Relaxed structures: KTaO3

One point defect at a time was put into KTaO3: O interstitial; H interstitial. The perfect cell has 40 atoms. Its lattice was held, and the atoms relaxed.

A neutral O interstitial in KTaO3 (Pm-3m), 40-atom cell, relaxed in PBEsol:
41
Lattice="7.9706 0 0 0 7.9706 0 0 0 7.9706" pbc="T T T"
O 1.993 1.993 0.081
O 5.978 1.992 0.081
K 0 4.002 0.08
K 3.986 4.002 0.08
O 1.993 5.978 0.081
O 5.978 5.978 0.081
K 0 7.954 0.081
K 3.986 7.954 0.081
O 1.993 4.007 1.927
O 1.993 7.945 1.923
Ta 1.993 2.007 2.038
O 5.978 0.006 2.067
O 0.013 1.995 2.11
O 3.972 1.995 2.11
Ta 5.978 1.994 2.076
O 5.978 3.979 2.067
Ta 1.993 5.989 2.051
O 3.999 5.976 2.075
Ta 5.978 5.978 2.061
O 7.957 5.976 2.075
O 1.993 1.273 4.043
O 5.978 1.992 4.066
O 1.993 2.713 4.089
K 4.079 4.071 4.065
K 7.877 4.071 4.065
O 1.993 5.978 4.066
O 5.978 5.978 4.066
K 4.079 7.885 4.066
K 7.877 7.885 4.066
O 0.013 1.99 6.022
O 3.972 1.99 6.022
O 5.978 0.006 6.065
Ta 1.993 1.979 6.093
Ta 5.978 1.993 6.054
O 5.978 3.979 6.065
Ta 1.993 5.967 6.081
O 3.999 5.98 6.057
Ta 5.978 5.979 6.07
O 7.957 5.98 6.057
O 1.993 4.011 6.208
O 1.993 7.949 6.205

A neutral H interstitial in KTaO3 (Pm-3m), 40-atom cell, relaxed in PBEsol:
41
Lattice="7.9706 0 0 0 7.9706 0 0 0 7.9706" pbc="T T T"
O 2.003 1.96 0.015
O 5.989 1.989 0.042
O 2.003 6.001 0.015
O 5.989 5.972 0.042
K 4.026 3.981 0.06
K 7.951 3.981 0.06
K 4.138 7.966 0.093
K 7.839 7.966 0.093
O 0.014 1.987 2.033
Ta 2.003 1.98 2
O 3.992 1.987 2.033
Ta 5.989 1.993 2.044
O 2.003 3.981 2.035
O 5.989 3.981 2.039
O 0.014 5.974 2.033
Ta 2.003 5.981 2
O 3.992 5.974 2.033
Ta 5.989 5.968 2.044
O 2.003 7.966 1.999
O 5.989 7.966 2.045
O 2.003 1.933 4.039
O 5.989 1.991 4.029
K 4.028 3.981 3.987
K 7.949 3.981 3.987
O 2.003 6.029 4.039
O 5.989 5.971 4.029
K 4.02 7.966 4.016
K 7.957 7.966 4.016
O 0.023 2 6.011
O 3.983 2 6.011
Ta 5.989 1.993 6.018
Ta 2.003 2.078 5.976
O 2.003 3.981 5.996
O 5.989 3.981 6.02
Ta 2.003 5.884 5.976
O 0.023 5.961 6.011
O 3.983 5.961 6.011
Ta 5.989 5.969 6.018
O 5.989 7.966 6.022
O 2.003 7.966 6.171
H 2.003 7.966 7.153
